Orthorhombic Hf3TiNi2Si4 from first principles

Hf3TiNi2Si4 was modelled from Ti2IrSi2 (P4/mbm) by replacing Ir by Ni, then replacing 75% of the Ti by Hf in an ordered pattern.

How was it computed?
We optimised the atoms and lattice with plane-wave r2SCAN in our DFT code, keeping the symmetry. For comparison we relaxed it with the hybrid HISS (our DFT code), PBEsol (our DFT code) and the machine-learned potential MACE-MPA-0.

Computing times, on virtual CPUs of a shared AMD EPYC server
Method | k-points | One run
r2SCAN (our DFT code) | 5×5×8 | 74 s on 1 CPU
PBEsol (our DFT code) | 5×5×8 | 66 s on 1 CPU
MS-B86bl (VASP) | 5×5×8 | not given
SCAN (GPAW) | 5×5×8 | not given
HISS (our DFT code) | 5×5×8 | 80 s on 6 CPUs
MACE-MPA-0 | n/a | under 1 s on 1 CPU
One run is the wall time to compute the 10-atom cell from scratch, at fixed geometry with those k-points, plus any analysis of its bands, orbitals and charges, which differs between methods.

The properties listed below are for a state with no moment on Ni. HISS tends to make a metal's bands too wide and its moments too large, so a GGA is often nearer to measurement. HISS is a doubly range-separated hybrid on PBE, with exact exchange only at middle range. The density of states is a broadened average over interpolated bands, and can be 20% or more from the value at the Fermi level itself.

What does the calculation predict?
Property | r2SCAN | HISS | PBEsol | MACE-MPA-0
Formation energy (eV/atom) | −0.780 | n/a | −0.829 | −0.754
Volume per atom (Å³) | 15.07 | 14.92 | 14.88 | 15.15
Bulk modulus (GPa) | 169 | n/a | 171 | 157
Density of states within 0.4 eV of E_F (states/eV per atom) | 0.40 | 0.27 | 0.45 | n/a
Shear modulus (GPa) | 104 | n/a | 102 | 84
Debye temperature from elasticity (K) | 456 | n/a | 452 | 412

It has no band gap in r2SCAN, and the states at the Fermi level are mainly Hf d, Ti d and Ni d. It has none in HISS either.

What is known of its stability?
At 0 K, PBEsol finds no imaginary vibration at the zone centre.

Where are the atoms?
The crystal is orthorhombic (Amm2). Its primitive cell in fractional coordinates:
a, b, c = 6.124, 6.124, 4.02 Å; α, β, γ = 90°, 90°, 88.57°
Si 0.3755 0.8593 0.5
Si 0.6407 0.1245 0.5
Si 0.1315 0.3685 0.5
Si 0.8532 0.6468 0.5
Hf 0.1692 0.6757 0
Hf 0.8243 0.3308 0
Hf 0.3317 0.1683 0
Ti 0.6701 0.8299 0
Ni 0.0057 0.0018 0.5
Ni 0.4982 0.4943 0.5